Relaxed structures: Mn2CoZn

In Mn2CoZn, one Co atom in 8 was replaced by Cu or Ir. All runs used one cell of 32 atoms, in which the atoms and the lattice relaxed.

Mn2CoZn (P4mm), spin-polarized, relaxed in PBEsol (doubtful):
{"group": "P4mm", "cell": {"a": 2.835, "c": 5.662}, "sites": [["Co", "1a", 0, 0, 0.5249], ["Mn", "1a", 0, 0, 0.996], ["Mn", "1b", 0.5, 0.5, 0.7654], ["Zn", "1b", 0.5, 0.5, 0.2741]]}

Cu substituting for Co in Mn2CoZn (P4mm), 1 in 8, spin-polarized, relaxed in PBEsol (doubtful):
{"group": "I4mm", "cell": {"a": 7.99, "c": 11.41}, "sites": [["Co", "2a", 0, 0, 0.7365], ["Co", "4b", 0, 0.5, 0.2378], ["Co", "8c", 0.2482, 0.2482, 0.2371], ["Cu", "2a", 0, 0, 0.2415], ["Mn", "2a", 0, 0, 0.0056], ["Mn", "2a", 0, 0, 0.504], ["Mn", "4b", 0, 0.5, 0.0034], ["Mn", "8c", 0.2486, 0.2486, 0.5024], ["Mn", "8d", 0, 0.2497, 0.6171], ["Mn", "8d", 0, 0.2543, 0.1125], ["Zn", "8d", 0, 0.2495, 0.8635], ["Zn", "8d", 0, 0.2518, 0.3644]]}

Ir substituting for Co in Mn2CoZn (P4mm), 1 in 8, spin-polarized, relaxed in PBEsol (doubtful):
{"group": "I4mm", "cell": {"a": 8.051, "c": 11.382}, "sites": [["Co", "2a", 0, 0, 0.2622], ["Co", "4b", 0, 0.5, 0.2644], ["Co", "8c", 0.248, 0.248, 0.7625], ["Ir", "2a", 0, 0, 0.7578], ["Mn", "2a", 0, 0, 0.0002], ["Mn", "2a", 0, 0, 0.5026], ["Mn", "4b", 0, 0.5, 0.4966], ["Mn", "8c", 0.2488, 0.2488, 0.9968], ["Mn", "8d", 0, 0.248, 0.383], ["Mn", "8d", 0, 0.2567, 0.8857], ["Zn", "8d", 0, 0.2511, 0.138], ["Zn", "8d", 0, 0.2602, 0.6332]]}
